Relaxed structures: GeSi5N8

Biaxial strain was applied to GeSi5N8 in the (110) plane. Positive strain is tensile. The atoms and the rest of the lattice relaxed, so that the only stress is the imposed one.

GeSi5N8 (I-4), -2% biaxial strain in the (110) plane, relaxed in r2SCAN (VASP):
{"group": "C2", "cell": {"a": 8.993, "b": 6.403, "c": 6.455, "beta": 134.07}, "sites": [["Ge", "2a", 0, 0.9991, 0], ["N", "4c", 0.0319, 0.5975, 0.3101], ["N", "4c", 0.0345, 0.1606, 0.2629], ["N", "4c", 0.2205, 0.9022, 0.7537], ["N", "4c", 0.2295, 0.8394, 0.1966], ["Si", "2b", 0, 0.7493, 0.5], ["Si", "4c", 0.1214, 0.3775, 0.8737], ["Si", "4c", 0.2473, 0.1236, 0.6256]]}

GeSi5N8 (I-4), -2% biaxial strain in the (110) plane, relaxed in PBEsol (VASP):
{"group": "C2", "cell": {"a": 9.009, "b": 6.415, "c": 6.467, "beta": 134.03}, "sites": [["Ge", "2a", 0, 0.9988, 0], ["N", "4c", 0.0314, 0.5983, 0.3087], ["N", "4c", 0.0336, 0.1596, 0.2622], ["N", "4c", 0.221, 0.9015, 0.7535], ["N", "4c", 0.2301, 0.8405, 0.1978], ["Si", "2b", 0, 0.7492, 0.5], ["Si", "4c", 0.1214, 0.3776, 0.8741], ["Si", "4c", 0.247, 0.1236, 0.6252]]}

GeSi5N8 (I-4), -1% biaxial strain in the (110) plane, relaxed in r2SCAN (VASP):
{"group": "C2", "cell": {"a": 9.085, "b": 6.468, "c": 6.472, "beta": 134.54}, "sites": [["Ge", "2a", 0, 0.9996, 0], ["N", "4c", 0.0325, 0.5966, 0.3118], ["N", "4c", 0.0344, 0.1615, 0.2624], ["N", "4c", 0.2201, 0.9033, 0.7533], ["N", "4c", 0.2285, 0.8384, 0.1949], ["Si", "2b", 0, 0.7497, 0.5], ["Si", "4c", 0.1212, 0.3771, 0.8722], ["Si", "4c", 0.2486, 0.1234, 0.6272]]}

GeSi5N8 (I-4), -1% biaxial strain in the (110) plane, relaxed in PBEsol (VASP):
{"group": "C2", "cell": {"a": 9.101, "b": 6.481, "c": 6.484, "beta": 134.52}, "sites": [["Ge", "2a", 0, 0.9995, 0], ["N", "4c", 0.0319, 0.5972, 0.3106], ["N", "4c", 0.0337, 0.1607, 0.2619], ["N", "4c", 0.2206, 0.9027, 0.7532], ["N", "4c", 0.2289, 0.8393, 0.196], ["Si", "2b", 0, 0.7496, 0.5], ["Si", "4c", 0.1212, 0.3772, 0.8724], ["Si", "4c", 0.2485, 0.1234, 0.6271]]}

GeSi5N8 (I-4), +1% biaxial strain in the (110) plane, relaxed in r2SCAN (VASP):
{"group": "C2", "cell": {"a": 9.127, "b": 6.599, "c": 6.502, "beta": 134.54}, "sites": [["Ge", "2a", 0, 0.0003, 0], ["N", "4c", 0.033, 0.4053, 0.3136], ["N", "4c", 0.035, 0.8367, 0.2617], ["N", "4c", 0.2187, 0.0948, 0.7525], ["N", "4c", 0.2272, 0.1633, 0.1931], ["Si", "2b", 0, 0.2503, 0.5], ["Si", "4c", 0.1206, 0.6231, 0.8713], ["Si", "4c", 0.2486, 0.8765, 0.6278]]}

GeSi5N8 (I-4), +1% biaxial strain in the (110) plane, relaxed in PBEsol (VASP):
{"group": "C2", "cell": {"a": 9.139, "b": 6.612, "c": 6.512, "beta": 134.53}, "sites": [["Ge", "2a", 0, 0.0004, 0], ["N", "4c", 0.0326, 0.4049, 0.3127], ["N", "4c", 0.0345, 0.8374, 0.2612], ["N", "4c", 0.2191, 0.0952, 0.7524], ["N", "4c", 0.2274, 0.1626, 0.1938], ["Si", "2b", 0, 0.2503, 0.5], ["Si", "4c", 0.1205, 0.623, 0.8715], ["Si", "4c", 0.2485, 0.8765, 0.6278]]}

GeSi5N8 (I-4), +2% biaxial strain in the (110) plane, relaxed in r2SCAN (VASP):
{"group": "C2", "cell": {"a": 9.078, "b": 6.664, "c": 6.516, "beta": 134.09}, "sites": [["Ge", "2a", 0, 0.0006, 0], ["N", "4c", 0.0328, 0.4062, 0.3138], ["N", "4c", 0.0358, 0.8359, 0.2616], ["N", "4c", 0.2178, 0.094, 0.7522], ["N", "4c", 0.2269, 0.1641, 0.193], ["Si", "2b", 0, 0.2505, 0.5], ["Si", "4c", 0.1201, 0.6231, 0.8717], ["Si", "4c", 0.2476, 0.8762, 0.6272]]}

GeSi5N8 (I-4), +2% biaxial strain in the (110) plane, relaxed in PBEsol (VASP):
{"group": "C2", "cell": {"a": 9.086, "b": 6.677, "c": 6.524, "beta": 134.06}, "sites": [["Ge", "2a", 0, 0.0007, 0], ["N", "4c", 0.0325, 0.4059, 0.313], ["N", "4c", 0.0353, 0.8365, 0.2611], ["N", "4c", 0.218, 0.0943, 0.7521], ["N", "4c", 0.227, 0.1635, 0.1935], ["Si", "2b", 0, 0.2506, 0.5], ["Si", "4c", 0.12, 0.6229, 0.872], ["Si", "4c", 0.2474, 0.8762, 0.6271]]}

GeSi5N8 (I-4), +2% biaxial strain in the (110) plane, other dimensions held, relaxed in r2SCAN (VASP):
{"group": "C2", "cell": {"a": 9.177, "b": 6.664, "c": 6.554, "beta": 134.43}, "sites": [["Ge", "2a", 0, 0.9997, 0], ["N", "4c", 0.0346, 0.4062, 0.7525], ["N", "4c", 0.0348, 0.8357, 0.8083], ["N", "4c", 0.2186, 0.0937, 0.685], ["N", "4c", 0.2258, 0.1643, 0.2617], ["Si", "2b", 0, 0.2497, 0.5], ["Si", "4c", 0.1208, 0.6237, 0.3724], ["Si", "4c", 0.2492, 0.3768, 0.1286]]}

GeSi5N8 (I-4), +2% biaxial strain in the (110) plane, other dimensions held, relaxed in PBEsol (VASP):
{"group": "C2", "cell": {"a": 9.193, "b": 6.677, "c": 6.566, "beta": 134.43}, "sites": [["Ge", "2a", 0, 0.9996, 0], ["N", "4c", 0.0343, 0.4059, 0.7524], ["N", "4c", 0.0345, 0.8362, 0.808], ["N", "4c", 0.2188, 0.094, 0.6855], ["N", "4c", 0.2257, 0.1638, 0.2612], ["Si", "2b", 0, 0.2496, 0.5], ["Si", "4c", 0.1207, 0.6236, 0.3724], ["Si", "4c", 0.2489, 0.3769, 0.1284]]}
